Relaxed structures: Tl2Ga2Se3Te

Biaxial strain was applied to Tl2Ga2Se3Te in the (0001) plane. Positive strain is tensile. Indices refer to the conventional cell of the ordered crystal (R3m). The atoms and the rest of the lattice relaxed, so that the only stress is the imposed one.

Tl2Ga2Se3Te (R3m), relaxed in BEEF-vdW (VASP):
{"group": "R3m", "cell": {"a": 4.144, "c": 52.849}, "sites": [["Ga", "3a", 0, 0, 0.9458], ["Ga", "3a", 0, 0, 0.9932], ["Se", "3a", 0, 0, 0.0858], ["Se", "3a", 0, 0, 0.1939], ["Se", "3a", 0, 0, 0.5928], ["Te", "3a", 0, 0, 0.6841], ["Tl", "3a", 0, 0, 0.4454], ["Tl", "3a", 0, 0, 0.5012]]}

Tl2Ga2Se3Te (R3m), relaxed in optB88-vdW (VASP):
{"group": "R3m", "cell": {"a": 4.095, "c": 49.583}, "sites": [["Ga", "3a", 0, 0, 0.9442], ["Ga", "3a", 0, 0, 0.9941], ["Se", "3a", 0, 0, 0.0829], ["Se", "3a", 0, 0, 0.1974], ["Se", "3a", 0, 0, 0.5898], ["Te", "3a", 0, 0, 0.6867], ["Tl", "3a", 0, 0, 0.4444], ["Tl", "3a", 0, 0, 0.5027]]}

Tl2Ga2Se3Te (R3m), relaxed in r2SCAN+D3(BJ)-ATM (our DFT code):
{"group": "R3m", "cell": {"a": 4.026, "c": 50.069}, "sites": [["Ga", "3a", 0, 0, 0.9448], ["Ga", "3a", 0, 0, 0.9935], ["Se", "3a", 0, 0, 0.0846], ["Se", "3a", 0, 0, 0.1959], ["Se", "3a", 0, 0, 0.5909], ["Te", "3a", 0, 0, 0.6855], ["Tl", "3a", 0, 0, 0.4453], ["Tl", "3a", 0, 0, 0.5019]]}

Tl2Ga2Se3Te (R3m), relaxed in LDA (CP2K):
{"group": "R3m", "cell": {"a": 3.995, "c": 48.274}, "sites": [["Ga", "3a", 0, 0, 0.944], ["Ga", "3a", 0, 0, 0.994], ["Se", "3a", 0, 0, 0.0829], ["Se", "3a", 0, 0, 0.1977], ["Se", "3a", 0, 0, 0.5891], ["Te", "3a", 0, 0, 0.6871], ["Tl", "3a", 0, 0, 0.4446], ["Tl", "3a", 0, 0, 0.5028]]}

Tl2Ga2Se3Te (R3m), +0.8% biaxial strain in the (0001) plane, relaxed in r2SCAN+D3(BJ) (our DFT code):
{"group": "R3m", "cell": {"a": 4.052, "c": 49.526}, "sites": [["Ga", "3a", 0, 0, 0.0064], ["Ga", "3a", 0, 0, 0.0556], ["Se", "3a", 0, 0, 0.4094], ["Se", "3a", 0, 0, 0.8038], ["Se", "3a", 0, 0, 0.9156], ["Te", "3a", 0, 0, 0.3144], ["Tl", "3a", 0, 0, 0.4977], ["Tl", "3a", 0, 0, 0.5549]]}

Tl2Ga2Se3Te (R3m), +0.8% biaxial strain in the (0001) plane, relaxed in rVV10 (our DFT code):
{"group": "R3m", "cell": {"a": 4.162, "c": 49.04}, "sites": [["Ga", "3a", 0, 0, 0.9437], ["Ga", "3a", 0, 0, 0.9945], ["Se", "3a", 0, 0, 0.0824], ["Se", "3a", 0, 0, 0.1979], ["Se", "3a", 0, 0, 0.5893], ["Te", "3a", 0, 0, 0.6872], ["Tl", "3a", 0, 0, 0.4438], ["Tl", "3a", 0, 0, 0.5033]]}

Tl2Ga2Se3Te (R3m), +0.8% biaxial strain in the (0001) plane, relaxed in r2SCAN+D3(BJ)-ATM (our DFT code):
{"group": "R3m", "cell": {"a": 4.059, "c": 49.753}, "sites": [["Ga", "3a", 0, 0, 0.0064], ["Ga", "3a", 0, 0, 0.0554], ["Se", "3a", 0, 0, 0.4091], ["Se", "3a", 0, 0, 0.8041], ["Se", "3a", 0, 0, 0.9154], ["Te", "3a", 0, 0, 0.3146], ["Tl", "3a", 0, 0, 0.4978], ["Tl", "3a", 0, 0, 0.5548]]}

Tl2Ga2Se3Te (R3m), +0.8% biaxial strain in the (0001) plane, relaxed in HSE06+D3(BJ) (our DFT code):
{"group": "R3m", "cell": {"a": 4.005, "c": 48.118}, "sites": [["Ga", "3a", 0, 0, 0.9442], ["Ga", "3a", 0, 0, 0.9946], ["Se", "3a", 0, 0, 0.083], ["Se", "3a", 0, 0, 0.1968], ["Se", "3a", 0, 0, 0.5895], ["Te", "3a", 0, 0, 0.6876], ["Tl", "3a", 0, 0, 0.4443], ["Tl", "3a", 0, 0, 0.5023]]}

Tl2Ga2Se3Te (R3m), +1.6% biaxial strain in the (0001) plane, relaxed in r2SCAN+D3(BJ) (our DFT code):
{"group": "R3m", "cell": {"a": 4.085, "c": 49.224}, "sites": [["Ga", "3a", 0, 0, 0.9443], ["Ga", "3a", 0, 0, 0.9938], ["Se", "3a", 0, 0, 0.0844], ["Se", "3a", 0, 0, 0.1961], ["Se", "3a", 0, 0, 0.5907], ["Te", "3a", 0, 0, 0.6857], ["Tl", "3a", 0, 0, 0.4449], ["Tl", "3a", 0, 0, 0.5025]]}

Tl2Ga2Se3Te (R3m), +1.6% biaxial strain in the (0001) plane, relaxed in rVV10 (our DFT code):
{"group": "R3m", "cell": {"a": 4.195, "c": 48.732}, "sites": [["Ga", "3a", 0, 0, 0.9435], ["Ga", "3a", 0, 0, 0.9947], ["Se", "3a", 0, 0, 0.0824], ["Se", "3a", 0, 0, 0.198], ["Se", "3a", 0, 0, 0.5893], ["Te", "3a", 0, 0, 0.6872], ["Tl", "3a", 0, 0, 0.4436], ["Tl", "3a", 0, 0, 0.5036]]}

Tl2Ga2Se3Te (R3m), +1.6% biaxial strain in the (0001) plane, relaxed in r2SCAN+D3(BJ)-ATM (our DFT code):
{"group": "R3m", "cell": {"a": 4.091, "c": 49.437}, "sites": [["Ga", "3a", 0, 0, 0.9444], ["Ga", "3a", 0, 0, 0.9937], ["Se", "3a", 0, 0, 0.0846], ["Se", "3a", 0, 0, 0.1959], ["Se", "3a", 0, 0, 0.5909], ["Te", "3a", 0, 0, 0.6854], ["Tl", "3a", 0, 0, 0.445], ["Tl", "3a", 0, 0, 0.5024]]}

Tl2Ga2Se3Te (R3m), +1.6% biaxial strain in the (0001) plane, relaxed in HSE06+D3(BJ) (our DFT code):
{"group": "R3m", "cell": {"a": 4.036, "c": 47.846}, "sites": [["Ga", "3a", 0, 0, 0.9439], ["Ga", "3a", 0, 0, 0.9948], ["Se", "3a", 0, 0, 0.0831], ["Se", "3a", 0, 0, 0.1968], ["Se", "3a", 0, 0, 0.5896], ["Te", "3a", 0, 0, 0.6875], ["Tl", "3a", 0, 0, 0.4441], ["Tl", "3a", 0, 0, 0.5026]]}

Tl2Ga2Se3Te (R3m), +2.4% biaxial strain in the (0001) plane, relaxed in r2SCAN+D3(BJ) (our DFT code):
{"group": "R3m", "cell": {"a": 4.117, "c": 48.912}, "sites": [["Ga", "3a", 0, 0, 0.9441], ["Ga", "3a", 0, 0, 0.994], ["Se", "3a", 0, 0, 0.0844], ["Se", "3a", 0, 0, 0.1961], ["Se", "3a", 0, 0, 0.5907], ["Te", "3a", 0, 0, 0.6857], ["Tl", "3a", 0, 0, 0.4447], ["Tl", "3a", 0, 0, 0.5027]]}

Tl2Ga2Se3Te (R3m), +2.4% biaxial strain in the (0001) plane, relaxed in rVV10 (our DFT code):
{"group": "R3m", "cell": {"a": 4.228, "c": 48.427}, "sites": [["Ga", "3a", 0, 0, 0.9433], ["Ga", "3a", 0, 0, 0.9949], ["Se", "3a", 0, 0, 0.0824], ["Se", "3a", 0, 0, 0.198], ["Se", "3a", 0, 0, 0.5893], ["Te", "3a", 0, 0, 0.6872], ["Tl", "3a", 0, 0, 0.4434], ["Tl", "3a", 0, 0, 0.5039]]}

Tl2Ga2Se3Te (R3m), +2.4% biaxial strain in the (0001) plane, relaxed in BEEF-vdW (VASP):
{"group": "R3m", "cell": {"a": 4.243, "c": 51.833}, "sites": [["Ga", "3a", 0, 0, 0.9452], ["Ga", "3a", 0, 0, 0.9937], ["Se", "3a", 0, 0, 0.0857], ["Se", "3a", 0, 0, 0.1941], ["Se", "3a", 0, 0, 0.5927], ["Te", "3a", 0, 0, 0.6842], ["Tl", "3a", 0, 0, 0.4447], ["Tl", "3a", 0, 0, 0.5019]]}

Tl2Ga2Se3Te (R3m), +2.4% biaxial strain in the (0001) plane, relaxed in optB88-vdW (VASP):
{"group": "R3m", "cell": {"a": 4.193, "c": 48.658}, "sites": [["Ga", "3a", 0, 0, 0.9436], ["Ga", "3a", 0, 0, 0.9946], ["Se", "3a", 0, 0, 0.0829], ["Se", "3a", 0, 0, 0.1975], ["Se", "3a", 0, 0, 0.5898], ["Te", "3a", 0, 0, 0.6868], ["Tl", "3a", 0, 0, 0.4437], ["Tl", "3a", 0, 0, 0.5035]]}

Tl2Ga2Se3Te (R3m), +2.4% biaxial strain in the (0001) plane, relaxed in r2SCAN+D3(BJ)-ATM (our DFT code):
{"group": "R3m", "cell": {"a": 4.123, "c": 49.12}, "sites": [["Ga", "3a", 0, 0, 0.0061], ["Ga", "3a", 0, 0, 0.0558], ["Se", "3a", 0, 0, 0.4092], ["Se", "3a", 0, 0, 0.8041], ["Se", "3a", 0, 0, 0.9154], ["Te", "3a", 0, 0, 0.3146], ["Tl", "3a", 0, 0, 0.4973], ["Tl", "3a", 0, 0, 0.5553]]}

Tl2Ga2Se3Te (R3m), +2.4% biaxial strain in the (0001) plane, relaxed in HSE06+D3(BJ) (our DFT code):
{"group": "R3m", "cell": {"a": 4.068, "c": 47.557}, "sites": [["Ga", "3a", 0, 0, 0.9437], ["Ga", "3a", 0, 0, 0.9949], ["Se", "3a", 0, 0, 0.0831], ["Se", "3a", 0, 0, 0.1968], ["Se", "3a", 0, 0, 0.5896], ["Te", "3a", 0, 0, 0.6874], ["Tl", "3a", 0, 0, 0.4439], ["Tl", "3a", 0, 0, 0.5028]]}

Tl2Ga2Se3Te (R3m), +2.4% biaxial strain in the (0001) plane, relaxed in LDA (CP2K):
{"group": "R3m", "cell": {"a": 4.092, "c": 47.306}, "sites": [["Ga", "3a", 0, 0, 0.9433], ["Ga", "3a", 0, 0, 0.9945], ["Se", "3a", 0, 0, 0.0829], ["Se", "3a", 0, 0, 0.1978], ["Se", "3a", 0, 0, 0.5891], ["Te", "3a", 0, 0, 0.6872], ["Tl", "3a", 0, 0, 0.444], ["Tl", "3a", 0, 0, 0.5036]]}

Tl2Ga2Se3Te (R3m), +2.4% biaxial strain in the (0001) plane, other dimensions held, relaxed in r2SCAN+D3(BJ) (our DFT code):
{"group": "R3m", "cell": {"a": 4.117, "c": 49.827}, "sites": [["Ga", "3a", 0, 0, 0.9445], ["Ga", "3a", 0, 0, 0.9936], ["Se", "3a", 0, 0, 0.0853], ["Se", "3a", 0, 0, 0.1953], ["Se", "3a", 0, 0, 0.5913], ["Te", "3a", 0, 0, 0.6849], ["Tl", "3a", 0, 0, 0.4451], ["Tl", "3a", 0, 0, 0.5023]]}

Tl2Ga2Se3Te (R3m), +2.4% biaxial strain in the (0001) plane, other dimensions held, relaxed in rVV10 (our DFT code):
{"group": "R3m", "cell": {"a": 4.228, "c": 49.349}, "sites": [["Ga", "3a", 0, 0, 0.9437], ["Ga", "3a", 0, 0, 0.9945], ["Se", "3a", 0, 0, 0.0831], ["Se", "3a", 0, 0, 0.1972], ["Se", "3a", 0, 0, 0.5899], ["Te", "3a", 0, 0, 0.6865], ["Tl", "3a", 0, 0, 0.4438], ["Tl", "3a", 0, 0, 0.5034]]}

Tl2Ga2Se3Te (R3m), +2.4% biaxial strain in the (0001) plane, other dimensions held, relaxed in r2SCAN+D3(BJ)-ATM (our DFT code):
{"group": "R3m", "cell": {"a": 4.123, "c": 50.068}, "sites": [["Ga", "3a", 0, 0, 0.0065], ["Ga", "3a", 0, 0, 0.0554], ["Se", "3a", 0, 0, 0.4085], ["Se", "3a", 0, 0, 0.8049], ["Se", "3a", 0, 0, 0.9145], ["Te", "3a", 0, 0, 0.3153], ["Tl", "3a", 0, 0, 0.4978], ["Tl", "3a", 0, 0, 0.5548]]}

Tl2Ga2Se3Te (R3m), +2.4% biaxial strain in the (0001) plane, other dimensions held, relaxed in HSE06+D3(BJ) (our DFT code):
{"group": "R3m", "cell": {"a": 4.068, "c": 48.386}, "sites": [["Ga", "3a", 0, 0, 0.9442], ["Ga", "3a", 0, 0, 0.9946], ["Se", "3a", 0, 0, 0.0838], ["Se", "3a", 0, 0, 0.196], ["Se", "3a", 0, 0, 0.5902], ["Te", "3a", 0, 0, 0.6869], ["Tl", "3a", 0, 0, 0.4443], ["Tl", "3a", 0, 0, 0.5024]]}
